Computed properties of Zr3C (R-3m)

The starting structure is a calculated one from the Alexandria database (agm003163152).

We optimised the atoms and lattice with plane-wave r2SCAN in our DFT code, keeping the symmetry. We then ran the hybrid HSE06 (our DFT code) on the result. For comparison we relaxed it with PBEsol (our DFT code) and the machine-learned potential PET-MAD-S 1.6.

Computing times, on virtual CPUs of a shared AMD EPYC server
Method | k-points | One run
r2SCAN (our DFT code) | 13×13×13 | 59 s on 1 CPU
r2SCAN (VASP) | 13×13×13 | not given
PBEsol (our DFT code) | 13×13×13 | 38 s on 1 CPU
r2SCAN+D3(BJ)-ATM (our DFT code) | 13×13×13 | 39 s on 1 CPU
HSE06 (our DFT code) | 12×12×12 | 33 s on 12 CPUs
PET-MAD-S 1.6 | n/a | under 1 s on 1 CPU
One run is the wall time to compute the 4-atom cell from scratch, at fixed geometry with those k-points, plus any analysis of its bands, orbitals and charges, which differs between methods.

The formation energy's elemental references include diamond-cubic C. The Fermi velocity is from interpolated bands, which at times puts it 10 to 20% too low. HSE06 tends to make a metal's bands too wide and its moments too large, so a GGA is often nearer to measurement. The density of states is a broadened average over interpolated bands, and can be 20% or more from the value at the Fermi level itself.

Property | r2SCAN | HSE06 | PBEsol | PET-MAD-S 1.6
Formation energy (eV/atom) | −0.513 | n/a | −0.456 | −0.540
Volume per atom (Å³) | 18.88 | n/a | 18.15 | 19.09
Bulk modulus (GPa) | n/a | n/a | 115 | 103
Density of states at E_F (states/eV per atom) | 0.97 | 0.63 | 1.05 | n/a
Shear modulus (GPa) | n/a | n/a | 39 | 64
Highest phonon at Γ (cm⁻¹) | n/a | n/a | 549 | 498
Mean Fermi velocity (10⁵ m/s) | 2.8 | 3.5 | 2.8 | n/a

It has no band gap in r2SCAN, and the states at the Fermi level are mainly Zr d. It has none in HSE06 either.

At 0 K, PBEsol finds no imaginary vibration at the zone centre.

data_Zr3C
_symmetry_space_group_name_H-M 'R-3m'
_symmetry_Int_Tables_number 166
_cell_length_a 3.286
_cell_length_b 3.286
_cell_length_c 24.23
_cell_angle_alpha 90
_cell_angle_beta 90
_cell_angle_gamma 120
loop_
_atom_site_label
_atom_site_fract_x
_atom_site_fract_y
_atom_site_fract_z
C1 0 0 0.5
Zr1 0 0 0
Zr2 0 0 0.2207